Relaxed structures: CuGaS2

Films of CuGaS2 with (11-20) faces were cut to different thicknesses. Each has the bulk's composition, and bare surfaces. The in-plane lattice was held at the bulk's, and all atoms relaxed.

The (11-20) surface of CuGaS2 (P3m1), 3.7 Å film, relaxed in PBEsol (VASP):
8
Lattice="6.1367 0 0 0 6.4624 0 0 0 14.8643" pbc="T T F"
S 0.788 3.284 6.15
S 4.008 5.377 6.649
Ga 2.768 3.551 6.996
Cu 0.041 5.021 7.29
Cu 0.041 1.79 7.574
Ga 2.768 0.32 7.869
S 4.008 2.146 8.215
S 0.788 0.053 8.715

The (11-20) surface of CuGaS2 (P3m1), 5.6 Å film, relaxed in PBEsol (VASP):
12
Lattice="6.1367 0 0 0 6.4624 0 0 0 16.7286" pbc="T T F"
S 0.743 3.002 6.196
S 3.98 5.437 6.523
Ga 2.703 3.637 6.826
Cu 0.026 4.893 7.079
Ga 3.038 0.046 8.364
S 0.785 0.102 8.364
S 3.921 2.27 8.364
Cu 0.167 2.418 8.364
Cu 0.026 4.893 9.65
Ga 2.703 3.637 9.902
S 3.98 5.437 10.206
S 0.743 3.002 10.533

The (11-20) surface of CuGaS2 (P3m1), 7.5 Å film, relaxed in PBEsol (VASP):
16
Lattice="6.1367 0 0 0 6.4624 0 0 0 18.5929" pbc="T T F"
S 0.721 3.023 6.078
S 4.01 5.369 6.643
Ga 2.603 3.639 6.919
Cu 0.077 4.823 7.192
Cu 0.124 2.314 8.182
Ga 3.004 0.065 8.323
S 3.912 2.25 8.311
S 0.761 0.059 8.427
S 0.761 3.29 10.166
Ga 3.004 3.296 10.27
S 3.912 5.482 10.282
Cu 0.124 5.545 10.411
Cu 0.077 1.592 11.401
Ga 2.603 0.408 11.674
S 4.01 2.138 11.95
S 0.721 6.254 12.515
